Crystal record: BaMnAu2 (P4/mmm)

The starting structure is that of MnZn (Pm-3m), with half of the Mn replaced by Ba and Zn replaced by Au in one ordered arrangement.

PBEsol: plane-wave DFT (GPAW), gave the structure
SevenNet-0: machine-learned potential, relaxed for itself

Computing times, on virtual CPUs of a shared server
Method | k-points | One run
PBEsol (GPAW) | 12×12×6 | 4.2 min on 2 CPUs
SevenNet-0 | n/a | under 1 s on 1 CPU
One run is the wall time to compute the 4-atom cell from scratch, at fixed geometry with those k-points, plus any analysis of its bands, orbitals and charges, which differs between methods.

The density of states is a broadened average over interpolated bands, and can be 20% or more from the value at the Fermi level itself. The formation energy's elemental references include antiferromagnetic fcc Mn. The Fermi velocity is from interpolated bands, which at times puts it 10 to 20% too low. Bulk BaMnAu2 was computed with parallel spins. At its relaxed geometry under PBEsol, the lower of two antiparallel starts ends within 15 meV per magnetic atom, so the true order is left open. The k-mesh alone can make changes of about 3% in the density of states, so its trend here is hardly resolved.

The crystal is tetragonal (P4/mmm). Its primitive cell in fractional coordinates:
a, b, c = 3.431, 3.431, 7.486 Å; α, β, γ = 90°, 90°, 90°
Mn 0 0 0
Ba 0 0 0.5
Au 0.5 0.5 0.1867
Au 0.5 0.5 0.8133

Property | PBEsol | SevenNet-0
Formation energy (eV/atom) | −0.138 | −0.181
Spin moment per atom (μB) | 1.05 | n/a
Volume per atom (Å³) | 22.03 | 24.52
Bulk modulus (GPa) | n/a | 50
Density of states at E_F (states/eV per atom) | 0.67 | n/a
Mean Fermi velocity (10⁵ m/s) | 4.8 | n/a

It has no band gap in PBEsol.

At 0 K, SevenNet-0 finds it unstable, with imaginary vibration in a supercell of 16 atoms (down to 30i cm⁻¹).